Relaxed structures: Ni8Ge3Si

A uniaxial stress strained Ni8Ge3Si along [010]. Positive strain is tensile. Indices refer to the conventional cell of the ordered crystal (Pmm2). On the hexagonal axes of the simpler crystal in which Si and Ge aren't told apart, [010] is of the type <0001>. The atoms and the rest of the lattice relaxed, so that the only stress is the imposed one.

Ni8Ge3Si (Pmm2), unstable to distortion according to a learned potential, relaxed in r2SCAN (VASP):
{"group": "Pmm2", "cell": {"a": 3.956, "b": 5.011, "c": 6.843}, "sites": [["Ge", "1a", 0, 0, 0.3323], ["Ge", "1c", 0.5, 0, 0.8327], ["Ge", "1d", 0.5, 0.5, 0.1661], ["Ni", "1a", 0, 0, 0.6647], ["Ni", "1b", 0, 0.5, 0.3409], ["Ni", "1c", 0.5, 0, 0.1671], ["Ni", "1d", 0.5, 0.5, 0.8285], ["Ni", "2g", 0, 0.2521, 0.9951], ["Ni", "2h", 0.5, 0.2526, 0.504], ["Si", "1b", 0, 0.5, 0.6695]]}

Ni8Ge3Si (Pmm2), unstable to distortion according to a learned potential, relaxed in PBEsol (VASP):
{"group": "Pmm2", "cell": {"a": 3.949, "b": 4.991, "c": 6.84}, "sites": [["Ge", "1a", 0, 0, 0.3326], ["Ge", "1c", 0.5, 0, 0.833], ["Ge", "1d", 0.5, 0.5, 0.1657], ["Ni", "1a", 0, 0, 0.6649], ["Ni", "1b", 0, 0.5, 0.3407], ["Ni", "1c", 0.5, 0, 0.1671], ["Ni", "1d", 0.5, 0.5, 0.8283], ["Ni", "2g", 0, 0.252, 0.9955], ["Ni", "2h", 0.5, 0.2524, 0.5037], ["Si", "1b", 0, 0.5, 0.6692]]}

Ni8Ge3Si (Pmm2), -1.5% uniaxial strain along [010], relaxed in r2SCAN (VASP):
{"group": "Pmm2", "cell": {"a": 3.969, "b": 4.936, "c": 6.867}, "sites": [["Ge", "1a", 0, 0, 0.3321], ["Ge", "1c", 0.5, 0, 0.8327], ["Ge", "1d", 0.5, 0.5, 0.1661], ["Ni", "1a", 0, 0, 0.6644], ["Ni", "1b", 0, 0.5, 0.3412], ["Ni", "1c", 0.5, 0, 0.1671], ["Ni", "1d", 0.5, 0.5, 0.8285], ["Ni", "2g", 0, 0.2518, 0.9951], ["Ni", "2h", 0.5, 0.2524, 0.5041], ["Si", "1b", 0, 0.5, 0.6697]]}

Ni8Ge3Si (Pmm2), -1.5% uniaxial strain along [010], relaxed in PBEsol (VASP):
{"group": "Pmm2", "cell": {"a": 3.96, "b": 4.916, "c": 6.864}, "sites": [["Ge", "1a", 0, 0, 0.3325], ["Ge", "1c", 0.5, 0, 0.8332], ["Ge", "1d", 0.5, 0.5, 0.1656], ["Ni", "1a", 0, 0, 0.6647], ["Ni", "1b", 0, 0.5, 0.3409], ["Ni", "1c", 0.5, 0, 0.1673], ["Ni", "1d", 0.5, 0.5, 0.8281], ["Ni", "2g", 0, 0.2517, 0.9955], ["Ni", "2h", 0.5, 0.2521, 0.5037], ["Si", "1b", 0, 0.5, 0.6692]]}

Ni8Ge3Si (Pmm2), -0.75% uniaxial strain along [010], relaxed in r2SCAN (VASP):
{"group": "Pmm2", "cell": {"a": 3.962, "b": 4.973, "c": 6.855}, "sites": [["Ge", "1a", 0, 0, 0.3322], ["Ge", "1c", 0.5, 0, 0.8328], ["Ge", "1d", 0.5, 0.5, 0.1661], ["Ni", "1a", 0, 0, 0.6646], ["Ni", "1b", 0, 0.5, 0.341], ["Ni", "1c", 0.5, 0, 0.1671], ["Ni", "1d", 0.5, 0.5, 0.8285], ["Ni", "2g", 0, 0.252, 0.9951], ["Ni", "2h", 0.5, 0.2525, 0.504], ["Si", "1b", 0, 0.5, 0.6695]]}

Ni8Ge3Si (Pmm2), -0.75% uniaxial strain along [010], relaxed in PBEsol (VASP):
{"group": "Pmm2", "cell": {"a": 3.955, "b": 4.953, "c": 6.852}, "sites": [["Ge", "1a", 0, 0, 0.3325], ["Ge", "1c", 0.5, 0, 0.8331], ["Ge", "1d", 0.5, 0.5, 0.1657], ["Ni", "1a", 0, 0, 0.6648], ["Ni", "1b", 0, 0.5, 0.3408], ["Ni", "1c", 0.5, 0, 0.1672], ["Ni", "1d", 0.5, 0.5, 0.8282], ["Ni", "2g", 0, 0.2518, 0.9955], ["Ni", "2h", 0.5, 0.2523, 0.5037], ["Si", "1b", 0, 0.5, 0.6692]]}

Ni8Ge3Si (Pmm2), +0.75% uniaxial strain along [010], relaxed in r2SCAN (VASP):
{"group": "Pmm2", "cell": {"a": 3.95, "b": 5.049, "c": 6.832}, "sites": [["Ge", "1a", 0, 0, 0.3324], ["Ge", "1c", 0.5, 0, 0.8327], ["Ge", "1d", 0.5, 0.5, 0.1661], ["Ni", "1a", 0, 0, 0.6648], ["Ni", "1b", 0, 0.5, 0.3408], ["Ni", "1c", 0.5, 0, 0.1671], ["Ni", "1d", 0.5, 0.5, 0.8285], ["Ni", "2g", 0, 0.2522, 0.9951], ["Ni", "2h", 0.5, 0.2528, 0.504], ["Si", "1b", 0, 0.5, 0.6694]]}

Ni8Ge3Si (Pmm2), +0.75% uniaxial strain along [010], relaxed in PBEsol (VASP):
{"group": "Pmm2", "cell": {"a": 3.943, "b": 5.028, "c": 6.829}, "sites": [["Ge", "1a", 0, 0, 0.3326], ["Ge", "1c", 0.5, 0, 0.833], ["Ge", "1d", 0.5, 0.5, 0.1658], ["Ni", "1a", 0, 0, 0.665], ["Ni", "1b", 0, 0.5, 0.3406], ["Ni", "1c", 0.5, 0, 0.1671], ["Ni", "1d", 0.5, 0.5, 0.8283], ["Ni", "2g", 0, 0.2521, 0.9955], ["Ni", "2h", 0.5, 0.2526, 0.5037], ["Si", "1b", 0, 0.5, 0.6691]]}

Ni8Ge3Si (Pmm2), +1.5% uniaxial strain along [010], relaxed in r2SCAN (VASP):
{"group": "Pmm2", "cell": {"a": 3.943, "b": 5.086, "c": 6.821}, "sites": [["Ge", "1a", 0, 0, 0.3324], ["Ge", "1c", 0.5, 0, 0.8327], ["Ge", "1d", 0.5, 0.5, 0.166], ["Ni", "1a", 0, 0, 0.6649], ["Ni", "1b", 0, 0.5, 0.3407], ["Ni", "1c", 0.5, 0, 0.1671], ["Ni", "1d", 0.5, 0.5, 0.8285], ["Ni", "2g", 0, 0.2523, 0.9951], ["Ni", "2h", 0.5, 0.2529, 0.504], ["Si", "1b", 0, 0.5, 0.6693]]}

Ni8Ge3Si (Pmm2), +1.5% uniaxial strain along [010], relaxed in PBEsol (VASP):
{"group": "Pmm2", "cell": {"a": 3.937, "b": 5.065, "c": 6.817}, "sites": [["Ge", "1a", 0, 0, 0.3327], ["Ge", "1c", 0.5, 0, 0.8329], ["Ge", "1d", 0.5, 0.5, 0.1658], ["Ni", "1a", 0, 0, 0.6651], ["Ni", "1b", 0, 0.5, 0.3405], ["Ni", "1c", 0.5, 0, 0.167], ["Ni", "1d", 0.5, 0.5, 0.8283], ["Ni", "2g", 0, 0.2522, 0.9955], ["Ni", "2h", 0.5, 0.2527, 0.5038], ["Si", "1b", 0, 0.5, 0.6691]]}

Ni8Ge3Si (Pmm2), +1.5% uniaxial strain along [010], other dimensions held, relaxed in r2SCAN (VASP):
{"group": "Pmm2", "cell": {"a": 3.956, "b": 5.086, "c": 6.843}, "sites": [["Ge", "1a", 0, 0, 0.3324], ["Ge", "1c", 0.5, 0, 0.8327], ["Ge", "1d", 0.5, 0.5, 0.1661], ["Ni", "1a", 0, 0, 0.6648], ["Ni", "1b", 0, 0.5, 0.3408], ["Ni", "1c", 0.5, 0, 0.1671], ["Ni", "1d", 0.5, 0.5, 0.8285], ["Ni", "2g", 0, 0.2523, 0.995], ["Ni", "2h", 0.5, 0.2529, 0.5041], ["Si", "1b", 0, 0.5, 0.6694]]}

Ni8Ge3Si (Pmm2), +1.5% uniaxial strain along [010], other dimensions held, relaxed in PBEsol (VASP):
{"group": "Pmm2", "cell": {"a": 3.949, "b": 5.065, "c": 6.84}, "sites": [["Ge", "1a", 0, 0, 0.3327], ["Ge", "1c", 0.5, 0, 0.833], ["Ge", "1d", 0.5, 0.5, 0.1658], ["Ni", "1a", 0, 0, 0.665], ["Ni", "1b", 0, 0.5, 0.3406], ["Ni", "1c", 0.5, 0, 0.1671], ["Ni", "1d", 0.5, 0.5, 0.8283], ["Ni", "2g", 0, 0.2522, 0.9954], ["Ni", "2h", 0.5, 0.2527, 0.5038], ["Si", "1b", 0, 0.5, 0.6691]]}
